Relaxed structures: C4HN5

Biaxial strain was applied to C4HN5 in the (010) plane. Positive strain is tensile. The atoms and the rest of the lattice relaxed, so that the only stress is the imposed one.

C4HN5 (P21/c), relaxed in r2SCAN+rVV10:
{"group": "P2_1/c", "cell": {"a": 5.983, "b": 10.771, "c": 7.504, "beta": 94.02}, "sites": [["C", "4e", 0.0217, 0.6514, 0.3181], ["C", "4e", 0.1798, 0.2072, 0.251], ["C", "4e", 0.1978, 0.5957, 0.2308], ["C", "4e", 0.2284, 0.5814, 0.0474], ["H", "4e", 0.3505, 0.5688, 0.6273], ["N", "4e", 0.0734, 0.6438, 0.4943], ["N", "4e", 0.2523, 0.5708, 0.8968], ["N", "4e", 0.2674, 0.5869, 0.5061], ["N", "4e", 0.3452, 0.2477, 0.8068], ["N", "4e", 0.351, 0.5553, 0.356]]}

C4HN5 (P21/c), +0.8% biaxial strain in the (010) plane, relaxed in r2SCAN+D3(BJ):
{"group": "P2_1/c", "cell": {"a": 6.029, "b": 10.824, "c": 7.574, "beta": 94.09}, "sites": [["C", "4e", 0.0251, 0.6511, 0.3179], ["C", "4e", 0.1748, 0.2067, 0.2505], ["C", "4e", 0.1998, 0.5954, 0.2314], ["C", "4e", 0.2291, 0.581, 0.0495], ["H", "4e", 0.352, 0.5688, 0.6242], ["N", "4e", 0.0766, 0.6437, 0.4926], ["N", "4e", 0.251, 0.5706, 0.9001], ["N", "4e", 0.2692, 0.587, 0.5045], ["N", "4e", 0.339, 0.2484, 0.8056], ["N", "4e", 0.3519, 0.5554, 0.3557]]}

C4HN5 (P21/c), +0.8% biaxial strain in the (010) plane, relaxed in rVV10:
{"group": "P2_1/c", "cell": {"a": 6.017, "b": 10.787, "c": 7.602, "beta": 93.77}, "sites": [["C", "4e", 0.0237, 0.6523, 0.3165], ["C", "4e", 0.1772, 0.2084, 0.2517], ["C", "4e", 0.1997, 0.5956, 0.2297], ["C", "4e", 0.2299, 0.5807, 0.0476], ["H", "4e", 0.3526, 0.569, 0.6245], ["N", "4e", 0.0746, 0.6453, 0.492], ["N", "4e", 0.2529, 0.5696, 0.8976], ["N", "4e", 0.2692, 0.5873, 0.5041], ["N", "4e", 0.3435, 0.2464, 0.8057], ["N", "4e", 0.3531, 0.5548, 0.3539]]}

C4HN5 (P21/c), +0.8% biaxial strain in the (010) plane, relaxed in r2SCAN+rVV10:
{"group": "P2_1/c", "cell": {"a": 6.022, "b": 10.687, "c": 7.563, "beta": 94.0}, "sites": [["C", "4e", 0.0235, 0.651, 0.3183], ["C", "4e", 0.177, 0.2068, 0.2504], ["C", "4e", 0.1992, 0.5954, 0.2317], ["C", "4e", 0.2292, 0.581, 0.0495], ["H", "4e", 0.3515, 0.5691, 0.625], ["N", "4e", 0.0748, 0.6436, 0.4932], ["N", "4e", 0.2518, 0.5708, 0.8998], ["N", "4e", 0.2683, 0.587, 0.505], ["N", "4e", 0.3415, 0.248, 0.8059], ["N", "4e", 0.3518, 0.5554, 0.356]]}

C4HN5 (P21/c), +1.6% biaxial strain in the (010) plane, relaxed in r2SCAN+D3(BJ):
{"group": "P2_1/c", "cell": {"a": 6.077, "b": 10.726, "c": 7.634, "beta": 94.09}, "sites": [["C", "4e", 0.0273, 0.6507, 0.3185], ["C", "4e", 0.1715, 0.2063, 0.2494], ["C", "4e", 0.2011, 0.5951, 0.2326], ["C", "4e", 0.2297, 0.5805, 0.052], ["H", "4e", 0.3534, 0.569, 0.6222], ["N", "4e", 0.0786, 0.6435, 0.4918], ["N", "4e", 0.2505, 0.5703, 0.9035], ["N", "4e", 0.2704, 0.5871, 0.5037], ["N", "4e", 0.3348, 0.2488, 0.804], ["N", "4e", 0.3527, 0.5554, 0.3559]]}

C4HN5 (P21/c), +1.6% biaxial strain in the (010) plane, relaxed in rVV10:
{"group": "P2_1/c", "cell": {"a": 6.065, "b": 10.678, "c": 7.662, "beta": 93.77}, "sites": [["C", "4e", 0.0259, 0.6518, 0.3171], ["C", "4e", 0.1741, 0.2079, 0.2506], ["C", "4e", 0.2011, 0.5951, 0.2309], ["C", "4e", 0.2306, 0.5802, 0.05], ["H", "4e", 0.3542, 0.5692, 0.6223], ["N", "4e", 0.0765, 0.6451, 0.4912], ["N", "4e", 0.2525, 0.5693, 0.901], ["N", "4e", 0.2705, 0.5875, 0.5033], ["N", "4e", 0.3394, 0.2468, 0.8041], ["N", "4e", 0.354, 0.5548, 0.3542]]}

C4HN5 (P21/c), +1.6% biaxial strain in the (010) plane, relaxed in r2SCAN+rVV10:
{"group": "P2_1/c", "cell": {"a": 6.07, "b": 10.593, "c": 7.623, "beta": 94.0}, "sites": [["C", "4e", 0.0258, 0.6506, 0.3188], ["C", "4e", 0.1736, 0.2064, 0.2494], ["C", "4e", 0.2006, 0.595, 0.2328], ["C", "4e", 0.2299, 0.5805, 0.0519], ["H", "4e", 0.3528, 0.5692, 0.6229], ["N", "4e", 0.0768, 0.6435, 0.4923], ["N", "4e", 0.2513, 0.5705, 0.9031], ["N", "4e", 0.2695, 0.5871, 0.5041], ["N", "4e", 0.3372, 0.2483, 0.8044], ["N", "4e", 0.3527, 0.5554, 0.3563]]}

C4HN5 (P21/c), +2.4% biaxial strain in the (010) plane, relaxed in r2SCAN+D3(BJ):
{"group": "P2_1/c", "cell": {"a": 6.124, "b": 10.639, "c": 7.694, "beta": 94.09}, "sites": [["C", "4e", 0.0296, 0.6502, 0.3191], ["C", "4e", 0.1682, 0.2058, 0.2483], ["C", "4e", 0.2025, 0.5947, 0.2338], ["C", "4e", 0.2303, 0.58, 0.0544], ["H", "4e", 0.3547, 0.569, 0.6201], ["N", "4e", 0.0807, 0.6433, 0.4911], ["N", "4e", 0.25, 0.5699, 0.9069], ["N", "4e", 0.2716, 0.587, 0.5028], ["N", "4e", 0.3304, 0.2492, 0.8026], ["N", "4e", 0.3535, 0.5553, 0.3561]]}

C4HN5 (P21/c), +2.4% biaxial strain in the (010) plane, relaxed in rVV10:
{"group": "P2_1/c", "cell": {"a": 6.113, "b": 10.586, "c": 7.723, "beta": 93.77}, "sites": [["C", "4e", 0.0282, 0.6513, 0.3176], ["C", "4e", 0.1707, 0.2074, 0.2495], ["C", "4e", 0.2026, 0.5947, 0.232], ["C", "4e", 0.2313, 0.5795, 0.0524], ["H", "4e", 0.3559, 0.5694, 0.6201], ["N", "4e", 0.0787, 0.645, 0.4904], ["N", "4e", 0.2521, 0.5688, 0.9043], ["N", "4e", 0.272, 0.5876, 0.5023], ["N", "4e", 0.3351, 0.2473, 0.8027], ["N", "4e", 0.3549, 0.5548, 0.3543]]}

C4HN5 (P21/c), +2.4% biaxial strain in the (010) plane, relaxed in r2SCAN+rVV10:
{"group": "P2_1/c", "cell": {"a": 6.117, "b": 10.509, "c": 7.683, "beta": 94.0}, "sites": [["C", "4e", 0.028, 0.6501, 0.3194], ["C", "4e", 0.1702, 0.206, 0.2483], ["C", "4e", 0.202, 0.5947, 0.234], ["C", "4e", 0.2305, 0.5799, 0.0542], ["H", "4e", 0.3541, 0.5693, 0.6208], ["N", "4e", 0.0788, 0.6433, 0.4915], ["N", "4e", 0.2507, 0.57, 0.9065], ["N", "4e", 0.2707, 0.5872, 0.5032], ["N", "4e", 0.3328, 0.2487, 0.8028], ["N", "4e", 0.3534, 0.5554, 0.3564]]}

C4HN5 (P21/c), +2.4% biaxial strain in the (010) plane, other dimensions held, relaxed in r2SCAN+D3(BJ):
{"group": "P2_1/c", "cell": {"a": 6.124, "b": 10.929, "c": 7.694, "beta": 94.09}, "sites": [["C", "4e", 0.0317, 0.65, 0.3181], ["C", "4e", 0.1652, 0.205, 0.2495], ["C", "4e", 0.2034, 0.5948, 0.2326], ["C", "4e", 0.2301, 0.5805, 0.053], ["H", "4e", 0.3544, 0.5682, 0.6189], ["N", "4e", 0.0827, 0.6428, 0.49], ["N", "4e", 0.2485, 0.5707, 0.9053], ["N", "4e", 0.2723, 0.5866, 0.5016], ["N", "4e", 0.327, 0.2491, 0.3042], ["N", "4e", 0.3536, 0.5551, 0.3548]]}

C4HN5 (P21/c), +2.4% biaxial strain in the (010) plane, other dimensions held, relaxed in rVV10:
{"group": "P2_1/c", "cell": {"a": 6.113, "b": 10.894, "c": 7.723, "beta": 93.77}, "sites": [["C", "4e", 0.0302, 0.6511, 0.3174], ["C", "4e", 0.1678, 0.2065, 0.2499], ["C", "4e", 0.2033, 0.5949, 0.2315], ["C", "4e", 0.2309, 0.5803, 0.0516], ["H", "4e", 0.3554, 0.5684, 0.6197], ["N", "4e", 0.0807, 0.6443, 0.4902], ["N", "4e", 0.2504, 0.5698, 0.9034], ["N", "4e", 0.2725, 0.587, 0.5018], ["N", "4e", 0.3315, 0.2489, 0.8036], ["N", "4e", 0.3547, 0.5547, 0.3536]]}

C4HN5 (P21/c), +2.4% biaxial strain in the (010) plane, other dimensions held, relaxed in r2SCAN+rVV10:
{"group": "P2_1/c", "cell": {"a": 6.117, "b": 10.788, "c": 7.683, "beta": 94.0}, "sites": [["C", "4e", 0.0301, 0.6499, 0.3185], ["C", "4e", 0.1675, 0.2051, 0.2493], ["C", "4e", 0.2028, 0.5947, 0.2329], ["C", "4e", 0.2303, 0.5805, 0.053], ["H", "4e", 0.3538, 0.5684, 0.6198], ["N", "4e", 0.0807, 0.6427, 0.4907], ["N", "4e", 0.2493, 0.5708, 0.905], ["N", "4e", 0.2713, 0.5866, 0.5022], ["N", "4e", 0.3296, 0.2496, 0.3043], ["N", "4e", 0.3534, 0.5551, 0.3552]]}
